Relaxed structures: CuInSe2

In CuInSe2, one In atom in 8 was replaced by Na, Hf or Ir. All runs used one cell of 32 atoms, in which the atoms and the lattice relaxed.

Na substituting for In in CuInSe2 (I-42d), 1 in 8, relaxed in r2SCAN (VASP):
{"group": "I-4", "cell": {"a": 8.192, "c": 23.488}, "sites": [["Cu", "4e", 0, 0, 0.2545], ["Cu", "4f", 0, 0.5, 0.5027], ["Cu", "8g", 0.2443, 0.7504, 0.8736], ["In", "2a", 0, 0, 0], ["In", "2c", 0, 0.5, 0.25], ["In", "2d", 0, 0.5, 0.75], ["In", "8g", 0.243, 0.7432, 0.6237], ["Na", "2b", 0, 0, 0.5], ["Se", "8g", 0.0128, 0.265, 0.0627], ["Se", "8g", 0.0133, 0.7616, 0.3143], ["Se", "8g", 0.0142, 0.7707, 0.8094], ["Se", "8g", 0.0204, 0.2737, 0.5659]]}

Na substituting for In in CuInSe2 (I-42d), 1 in 8, relaxed in PBEsol (VASP):
{"group": "I-4", "cell": {"a": 8.142, "c": 23.345}, "sites": [["Cu", "4e", 0, 0, 0.2548], ["Cu", "4f", 0, 0.5, 0.5018], ["Cu", "8g", 0.244, 0.7521, 0.8736], ["In", "2a", 0, 0, 0], ["In", "2c", 0, 0.5, 0.25], ["In", "2d", 0, 0.5, 0.75], ["In", "8g", 0.2427, 0.2572, 0.8762], ["Na", "2b", 0, 0, 0.5], ["Se", "8g", 0.0144, 0.2671, 0.0627], ["Se", "8g", 0.0154, 0.7633, 0.3146], ["Se", "8g", 0.0164, 0.773, 0.8093], ["Se", "8g", 0.0225, 0.2762, 0.5659]]}

Hf substituting for In in CuInSe2 (I-42d), 1 in 8, relaxed in r2SCAN (VASP):
{"group": "I-4", "cell": {"a": 8.213, "c": 23.448}, "sites": [["Cu", "4e", 0, 0, 0.2482], ["Cu", "4f", 0, 0.5, 0.0004], ["Cu", "8g", 0.245, 0.7496, 0.3759], ["Hf", "2b", 0, 0, 0.5], ["In", "2a", 0, 0, 0], ["In", "2c", 0, 0.5, 0.25], ["In", "2d", 0, 0.5, 0.75], ["In", "8g", 0.2466, 0.7515, 0.1268], ["Se", "8g", 0.0123, 0.2569, 0.5605], ["Se", "8g", 0.0151, 0.265, 0.0619], ["Se", "8g", 0.0153, 0.7665, 0.3118], ["Se", "8g", 0.0212, 0.7632, 0.8133]]}

Hf substituting for In in CuInSe2 (I-42d), 1 in 8, relaxed in PBEsol (VASP):
{"group": "I-4", "cell": {"a": 8.16, "c": 23.272}, "sites": [["Cu", "4e", 0, 0, 0.2481], ["Cu", "4f", 0, 0.5, 0.0003], ["Cu", "8g", 0.2448, 0.7507, 0.3761], ["Hf", "2b", 0, 0, 0.5], ["In", "2a", 0, 0, 0], ["In", "2c", 0, 0.5, 0.25], ["In", "2d", 0, 0.5, 0.75], ["In", "8g", 0.2465, 0.7512, 0.1268], ["Se", "8g", 0.0139, 0.2588, 0.5604], ["Se", "8g", 0.0172, 0.267, 0.062], ["Se", "8g", 0.0174, 0.7687, 0.3117], ["Se", "8g", 0.0233, 0.7649, 0.8134]]}

Ir substituting for In in CuInSe2 (I-42d), 1 in 8, relaxed in r2SCAN (VASP):
{"group": "I-4", "cell": {"a": 8.216, "c": 22.812}, "sites": [["Cu", "4e", 0, 0, 0.2476], ["Cu", "4f", 0, 0.5, 0.5003], ["Cu", "8g", 0.2405, 0.2481, 0.6228], ["In", "2a", 0, 0, 0], ["In", "2c", 0, 0.5, 0.25], ["In", "2d", 0, 0.5, 0.75], ["In", "8g", 0.2393, 0.7506, 0.6214], ["Ir", "2b", 0, 0, 0.5], ["Se", "8g", 0.0135, 0.7678, 0.3127], ["Se", "8g", 0.0142, 0.2642, 0.0633], ["Se", "8g", 0.0161, 0.7614, 0.8149], ["Se", "8g", 0.0199, 0.2528, 0.5539]]}

Ir substituting for In in CuInSe2 (I-42d), 1 in 8, relaxed in PBEsol (VASP):
{"group": "I-4", "cell": {"a": 8.155, "c": 22.739}, "sites": [["Cu", "4e", 0, 0, 0.2472], ["Cu", "4f", 0, 0.5, 0.5013], ["Cu", "8g", 0.2432, 0.2464, 0.623], ["In", "2a", 0, 0, 0], ["In", "2c", 0, 0.5, 0.25], ["In", "2d", 0, 0.5, 0.75], ["In", "8g", 0.2392, 0.7502, 0.6217], ["Ir", "2b", 0, 0, 0.5], ["Se", "8g", 0.0151, 0.7702, 0.3124], ["Se", "8g", 0.0153, 0.2673, 0.0629], ["Se", "8g", 0.0189, 0.7635, 0.815], ["Se", "8g", 0.0226, 0.2514, 0.5543]]}
